Crystal record: ZnGeF4 (Pmn21)

ZnGeF4 was derived from CdGeF4 (Pmn21; itself made from CdF2 by substitution) by replacing Cd by Zn.

Method
PBEsol: plane-wave DFT (GPAW), gave the structure
HSE06@PBE: hybrid DFT (GPAW), at the PBEsol geometry
PET-MAD-S 1.6: machine-learned potential, relaxed for itself

Computing times, on virtual CPUs of a shared server
Method | k-points | One run
PBEsol (GPAW) | 8×5×4 | 3.2 min on 2 CPUs
HSE06@PBE (GPAW) | 4×3×2 | 3.3 min on 2 CPUs
PET-MAD-S 1.6 | n/a | under 1 s on 1 CPU
One run is the wall time to compute the 12-atom cell from scratch, at fixed geometry with those k-points, plus any analysis of its bands, orbitals and charges, which differs between methods.

A machine-learned potential finds that this structure, once disturbed, distorts and gains at least 58 meV per atom. The HSE06@PBE k-mesh misses a band edge, which was reached by a step of 0.24 eV along the PBEsol bands.

Structure
The crystal is orthorhombic (Pmn21). Its primitive cell in POSCAR format:
ZnGeF4
1.0
3.6776 0 0
0 5.9922 0
0 0 6.4133
F Ge Zn
8 2 2
Direct
0.5 0.0408 0.6175
0.5 0.6926 0.8989
0 0.3074 0.3989
0 0.9592 0.1175
0.5 0.2865 0.1143
0.5 0.7217 0.346
0 0.2783 0.846
0 0.7135 0.6143
0.5 0.5257 0.5896
0 0.4743 0.0896
0.5 0.0176 0.9337
0 0.9824 0.4337

Zn has 7 F at 1.96 to 2.48 Å; Ge has 4 F at 1.95 to 2.22 Å.

Properties
Property | PBEsol | HSE06@PBE | PET-MAD-S 1.6
Band gap (eV) | 3.10 | 4.54 | n/a
Formation energy (eV/atom) | −2.060 | n/a | −2.267
Volume per atom (Å³) | 11.78 | n/a | 12.48
Harmonic-mean electron mass (m_e) | 0.518 | n/a | n/a

In PBEsol the gap is indirect; the valence edge is mainly F p and Ge s.

Stability
At 0 K, PET-MAD-S 1.6 finds it unstable, with imaginary vibration at the zone centre (down to 85i cm⁻¹).